Relaxed structures: Al2Cu

In Al2Cu, every Cu atom was replaced by Ru or Au. Each began in the structure of Al2Cu, and the atoms and the lattice relaxed within its symmetry.

Al2Cu (Fm-3m), relaxed in LDA (Quantum ESPRESSO):
{"group": "Fm-3m", "cell": {"a": 5.668}, "sites": [["Al", "8c", 0.25, 0.25, 0.25], ["Cu", "4b", 0, 0, 0.5]]}

Al2Ru (Fm-3m), relaxed in LDA (Quantum ESPRESSO):
{"group": "Fm-3m", "cell": {"a": 5.768}, "sites": [["Al", "8c", 0.25, 0.25, 0.25], ["Ru", "4b", 0, 0, 0.5]]}

Al2Au (Fm-3m), relaxed in LDA (Quantum ESPRESSO):
{"group": "Fm-3m", "cell": {"a": 5.954}, "sites": [["Al", "8c", 0.25, 0.25, 0.25], ["Au", "4b", 0, 0, 0.5]]}

Al2Ru (Fm-3m), held on the lattice of Al2Cu, relaxed in LDA (Quantum ESPRESSO):
{"group": "Fm-3m", "cell": {"a": 5.664}, "sites": [["Al", "8c", 0.25, 0.25, 0.25], ["Ru", "4b", 0, 0, 0.5]]}
